Relaxed structures: FeTaO4

A uniaxial stress strained FeTaO4 along [100]. Positive strain is tensile. The atoms and the rest of the lattice relaxed, so that the only stress is the imposed one.

FeTaO4 (F222), -1.6% uniaxial strain along [100], spin-polarized, relaxed in PBEsol (VASP):
{"group": "C2", "cell": {"a": 5.396, "b": 10.02, "c": 3.781, "beta": 134.48}, "sites": [["Fe", "2a", 0, 0.9993, 0], ["O", "2a", 0, 0.2106, 0], ["O", "2a", 0, 0.7879, 0], ["O", "2b", 0, 0.0492, 0.5], ["O", "2b", 0, 0.4509, 0.5], ["Ta", "2b", 0, 0.2522, 0.5]]}

FeTaO4 (F222), -0.8% uniaxial strain along [100], spin-polarized, relaxed in PBEsol (VASP):
{"group": "C2", "cell": {"a": 5.415, "b": 9.965, "c": 3.812, "beta": 134.74}, "sites": [["Fe", "2a", 0, 0.9996, 0], ["O", "2a", 0, 0.2118, 0], ["O", "2a", 0, 0.7875, 0], ["O", "2b", 0, 0.0485, 0.5], ["O", "2b", 0, 0.4515, 0.5], ["Ta", "2b", 0, 0.2511, 0.5]]}

FeTaO4 (F222), +0.8% uniaxial strain along [100], spin-polarized, relaxed in PBEsol (VASP):
{"group": "C2", "cell": {"a": 5.453, "b": 9.865, "c": 3.839, "beta": 134.74}, "sites": [["Fe", "2a", 0, 0.9996, 0], ["O", "2a", 0, 0.2133, 0], ["O", "2a", 0, 0.7861, 0], ["O", "2b", 0, 0.0473, 0.5], ["O", "2b", 0, 0.4528, 0.5], ["Ta", "2b", 0, 0.251, 0.5]]}

FeTaO4 (F222), +1.6% uniaxial strain along [100], spin-polarized, relaxed in PBEsol (VASP):
{"group": "C2", "cell": {"a": 5.472, "b": 9.82, "c": 3.835, "beta": 134.48}, "sites": [["Fe", "2a", 0, 0.9991, 0], ["O", "2a", 0, 0.2137, 0], ["O", "2a", 0, 0.7852, 0], ["O", "2b", 0, 0.0466, 0.5], ["O", "2b", 0, 0.4534, 0.5], ["Ta", "2b", 0, 0.2519, 0.5]]}

FeTaO4 (F222), +1.6% uniaxial strain along [100], other dimensions held, spin-polarized, relaxed in PBEsol (VASP):
{"group": "C2", "cell": {"a": 5.478, "b": 9.914, "c": 3.843, "beta": 134.54}, "sites": [["Fe", "2a", 0, 0.9992, 0], ["O", "2a", 0, 0.2131, 0], ["O", "2a", 0, 0.786, 0], ["O", "2b", 0, 0.0481, 0.5], ["O", "2b", 0, 0.4519, 0.5], ["Ta", "2b", 0, 0.2517, 0.5]]}
